Relaxed structures: Ta2Mo

In Ta2Mo, every Mo atom was replaced by V, Cr, Nb or W. Each began in the structure of Ta2Mo, and the atoms and the lattice relaxed within its symmetry.

Ta2Mo (P4/nmm), relaxed in LDA (GPAW):
{"group": "P4/nmm", "origin": 2, "cell": {"a": 3.182, "c": 9.696}, "sites": [["Mo", "2c", 0.25, 0.25, 0.578], ["Ta", "2c", 0.25, 0.25, 0.258], ["Ta", "2c", 0.25, 0.25, 0.9144]]}

Ta2Mo (P4/nmm), relaxed in GAM (VASP):
{"group": "P4/nmm", "origin": 2, "cell": {"a": 3.237, "c": 9.943}, "sites": [["Mo", "2c", 0.25, 0.25, 0.577], ["Ta", "2c", 0.25, 0.25, 0.2593], ["Ta", "2c", 0.25, 0.25, 0.9138]]}

Ta2Mo (P4/nmm), relaxed in HSE06 (our DFT code):
{"group": "P4/nmm", "origin": 2, "cell": {"a": 3.215, "c": 9.957}, "sites": [["Mo", "2c", 0.25, 0.25, 0.5756], ["Ta", "2c", 0.25, 0.25, 0.2608], ["Ta", "2c", 0.25, 0.25, 0.9136]]}

Ta2V (P4/nmm), relaxed in r2SCAN (our DFT code):
{"group": "P4/nmm", "origin": 2, "cell": {"a": 3.209, "c": 9.643}, "sites": [["Ta", "2c", 0.25, 0.25, 0.2677], ["Ta", "2c", 0.25, 0.25, 0.9115], ["V", "2c", 0.25, 0.25, 0.57]]}

Ta2V (P4/nmm), relaxed in PBEsol (our DFT code):
{"group": "P4/nmm", "origin": 2, "cell": {"a": 3.181, "c": 9.594}, "sites": [["Ta", "2c", 0.25, 0.25, 0.2673], ["Ta", "2c", 0.25, 0.25, 0.9117], ["V", "2c", 0.25, 0.25, 0.5708]]}

Ta2V (P4/nmm), relaxed in GAM (VASP):
{"group": "P4/nmm", "origin": 2, "cell": {"a": 3.22, "c": 9.742}, "sites": [["Ta", "2c", 0.25, 0.25, 0.2673], ["Ta", "2c", 0.25, 0.25, 0.9114], ["V", "2c", 0.25, 0.25, 0.5703]]}

Ta2V (P4/nmm), relaxed in HSE06 (our DFT code):
{"group": "P4/nmm", "origin": 2, "cell": {"a": 3.201, "c": 9.715}, "sites": [["Ta", "2c", 0.25, 0.25, 0.2689], ["Ta", "2c", 0.25, 0.25, 0.9118], ["V", "2c", 0.25, 0.25, 0.5643]]}

Ta2Cr (P4/nmm), relaxed in PBEsol (our DFT code):
{"group": "P4/nmm", "origin": 2, "cell": {"a": 3.111, "c": 9.644}, "sites": [["Cr", "2c", 0.25, 0.25, 0.5705], ["Ta", "2c", 0.25, 0.25, 0.2732], ["Ta", "2c", 0.25, 0.25, 0.9094]]}

Ta2Cr (P4/nmm), relaxed in GAM (VASP):
{"group": "P4/nmm", "origin": 2, "cell": {"a": 3.133, "c": 9.856}, "sites": [["Cr", "2c", 0.25, 0.25, 0.5693], ["Ta", "2c", 0.25, 0.25, 0.2742], ["Ta", "2c", 0.25, 0.25, 0.9087]]}

Ta2Cr (P4/nmm), relaxed in HSE06 (our DFT code):
{"group": "P4/nmm", "origin": 2, "cell": {"a": 3.091, "c": 9.98}, "sites": [["Cr", "2c", 0.25, 0.25, 0.5663], ["Ta", "2c", 0.25, 0.25, 0.278], ["Ta", "2c", 0.25, 0.25, 0.9071]]}

Ta2Nb (P4/nmm), relaxed in PBEsol (our DFT code):
{"group": "P4/nmm", "origin": 2, "cell": {"a": 3.278, "c": 9.839}, "sites": [["Nb", "2c", 0.25, 0.25, 0.5822], ["Ta", "2c", 0.25, 0.25, 0.2509], ["Ta", "2c", 0.25, 0.25, 0.9167]]}

Ta2Nb (P4/nmm), relaxed in LDA (GPAW):
{"group": "P4/nmm", "origin": 2, "cell": {"a": 3.248, "c": 9.757}, "sites": [["Nb", "2c", 0.25, 0.25, 0.5822], ["Ta", "2c", 0.25, 0.25, 0.2509], ["Ta", "2c", 0.25, 0.25, 0.9166]]}

Ta2Nb (P4/nmm), relaxed in GAM (VASP):
{"group": "P4/nmm", "origin": 2, "cell": {"a": 3.318, "c": 9.969}, "sites": [["Nb", "2c", 0.25, 0.25, 0.5822], ["Ta", "2c", 0.25, 0.25, 0.251], ["Ta", "2c", 0.25, 0.25, 0.9167]]}

Ta2Nb (P4/nmm), relaxed in HSE06 (our DFT code):
{"group": "P4/nmm", "origin": 2, "cell": {"a": 3.289, "c": 9.953}, "sites": [["Nb", "2c", 0.25, 0.25, 0.5815], ["Ta", "2c", 0.25, 0.25, 0.2521], ["Ta", "2c", 0.25, 0.25, 0.916]]}

Ta2W (P4/nmm), relaxed in r2SCAN (our DFT code):
{"group": "P4/nmm", "origin": 2, "cell": {"a": 3.231, "c": 9.898}, "sites": [["Ta", "2c", 0.25, 0.25, 0.2578], ["Ta", "2c", 0.25, 0.25, 0.9147], ["W", "2c", 0.25, 0.25, 0.5772]]}

Ta2W (P4/nmm), relaxed in PBEsol (our DFT code):
{"group": "P4/nmm", "origin": 2, "cell": {"a": 3.215, "c": 9.809}, "sites": [["Ta", "2c", 0.25, 0.25, 0.257], ["Ta", "2c", 0.25, 0.25, 0.9148], ["W", "2c", 0.25, 0.25, 0.5779]]}

Ta2W (P4/nmm), relaxed in GAM (VASP):
{"group": "P4/nmm", "origin": 2, "cell": {"a": 3.238, "c": 9.955}, "sites": [["Ta", "2c", 0.25, 0.25, 0.2586], ["Ta", "2c", 0.25, 0.25, 0.914], ["W", "2c", 0.25, 0.25, 0.5772]]}

Ta2W (P4/nmm), relaxed in HSE06 (our DFT code):
{"group": "P4/nmm", "origin": 2, "cell": {"a": 3.234, "c": 9.922}, "sites": [["Ta", "2c", 0.25, 0.25, 0.259], ["Ta", "2c", 0.25, 0.25, 0.9139], ["W", "2c", 0.25, 0.25, 0.5767]]}

Ta2V (P4/nmm), held on the lattice of Ta2Mo, relaxed in r2SCAN (our DFT code):
{"group": "P4/nmm", "origin": 2, "cell": {"a": 3.227, "c": 9.87}, "sites": [["Ta", "2c", 0.25, 0.25, 0.2679], ["Ta", "2c", 0.25, 0.25, 0.9114], ["V", "2c", 0.25, 0.25, 0.5692]]}

Ta2V (P4/nmm), held on the lattice of Ta2Mo, relaxed in PBEsol (our DFT code):
{"group": "P4/nmm", "origin": 2, "cell": {"a": 3.206, "c": 9.795}, "sites": [["Ta", "2c", 0.25, 0.25, 0.2673], ["Ta", "2c", 0.25, 0.25, 0.9117], ["V", "2c", 0.25, 0.25, 0.5705]]}

Ta2V (P4/nmm), held on the lattice of Ta2Mo, relaxed in GAM (VASP):
{"group": "P4/nmm", "origin": 2, "cell": {"a": 3.237, "c": 9.943}, "sites": [["Ta", "2c", 0.25, 0.25, 0.2672], ["Ta", "2c", 0.25, 0.25, 0.9115], ["V", "2c", 0.25, 0.25, 0.5698]]}

Ta2V (P4/nmm), held on the lattice of Ta2Mo, relaxed in HSE06 (our DFT code):
{"group": "P4/nmm", "origin": 2, "cell": {"a": 3.213, "c": 9.965}, "sites": [["Ta", "2c", 0.25, 0.25, 0.2697], ["Ta", "2c", 0.25, 0.25, 0.9118], ["V", "2c", 0.25, 0.25, 0.5632]]}
